Relaxed structures: GeSi9

In GeSi9, every Ge atom was replaced by C or Sn. Each began in the structure of GeSi9, and the atoms and the lattice relaxed within its symmetry.

GeSi9 (Imm2), relaxed in r2SCAN (VASP):
{"group": "Imm2", "cell": {"a": 3.862, "b": 19.302, "c": 5.459}, "sites": [["Ge", "2b", 0, 0.5, 0.4996], ["Si", "2a", 0, 0, 0.7424], ["Si", "4d", 0, 0.1007, 0.4998], ["Si", "4d", 0, 0.2, 0.7517], ["Si", "4d", 0, 0.2993, 0.5003], ["Si", "4d", 0, 0.3982, 0.7522]]}

GeSi9 (Imm2), relaxed in LDA (Quantum ESPRESSO):
{"group": "Imm2", "cell": {"a": 3.833, "b": 19.157, "c": 5.417}, "sites": [["Ge", "2b", 0, 0.5, 0.5005], ["Si", "2a", 0, 0, 0.2573], ["Si", "4d", 0, 0.1007, 0.5002], ["Si", "4d", 0, 0.1999, 0.2483], ["Si", "4d", 0, 0.2993, 0.4997], ["Si", "4d", 0, 0.3983, 0.248]]}

CSi9 (Imm2), relaxed in r2SCAN (VASP):
{"group": "Imm2", "cell": {"a": 3.68, "b": 18.575, "c": 5.212}, "sites": [["C", "2b", 0, 0.5, 0.489], ["Si", "2a", 0, 0, 0.1875], ["Si", "4d", 0, 0.0924, 0.4969], ["Si", "4d", 0, 0.2004, 0.2679], ["Si", "4d", 0, 0.3074, 0.5022], ["Si", "4d", 0, 0.4167, 0.2698]]}

CSi9 (Imm2), relaxed in LDA (Quantum ESPRESSO):
{"group": "Imm2", "cell": {"a": 3.64, "b": 18.453, "c": 5.166}, "sites": [["C", "2b", 0, 0.5, 0.4913], ["Si", "2a", 0, 0, 0.1818], ["Si", "4d", 0, 0.0915, 0.4957], ["Si", "4d", 0, 0.2004, 0.2709], ["Si", "4d", 0, 0.3081, 0.5013], ["Si", "4d", 0, 0.4175, 0.2706]]}

SnSi9 (Imm2), relaxed in r2SCAN (VASP):
{"group": "Imm2", "cell": {"a": 3.918, "b": 19.617, "c": 5.551}, "sites": [["Si", "2a", 0, 0, 0.2892], ["Si", "4d", 0, 0.1039, 0.5005], ["Si", "4d", 0, 0.1999, 0.2419], ["Si", "4d", 0, 0.2963, 0.4983], ["Si", "4d", 0, 0.3912, 0.2396], ["Sn", "2b", 0, 0.5, 0.5002]]}

SnSi9 (Imm2), relaxed in LDA (Quantum ESPRESSO):
{"group": "Imm2", "cell": {"a": 3.886, "b": 19.456, "c": 5.504}, "sites": [["Si", "2a", 0, 0, 0.7108], ["Si", "4d", 0, 0.1039, 0.4995], ["Si", "4d", 0, 0.1998, 0.7584], ["Si", "4d", 0, 0.2961, 0.5013], ["Si", "4d", 0, 0.3911, 0.7601], ["Sn", "2b", 0, 0.5, 0.5007]]}

SnSi9 (Imm2), held on the lattice of GeSi9, relaxed in r2SCAN (VASP):
{"group": "Imm2", "cell": {"a": 3.865, "b": 19.3, "c": 5.456}, "sites": [["Si", "2a", 0, 0, 0.2898], ["Si", "4d", 0, 0.104, 0.5007], ["Si", "4d", 0, 0.1997, 0.2413], ["Si", "4d", 0, 0.296, 0.499], ["Si", "4d", 0, 0.3909, 0.2394], ["Sn", "2b", 0, 0.5, 0.4992]]}

SnSi9 (Imm2), held on the lattice of GeSi9, relaxed in LDA (Quantum ESPRESSO):
{"group": "Imm2", "cell": {"a": 3.837, "b": 19.154, "c": 5.413}, "sites": [["Si", "2a", 0, 0, 0.2901], ["Si", "4d", 0, 0.104, 0.5008], ["Si", "4d", 0, 0.1996, 0.2408], ["Si", "4d", 0, 0.2957, 0.4995], ["Si", "4d", 0, 0.3907, 0.2397], ["Sn", "2b", 0, 0.5, 0.4982]]}
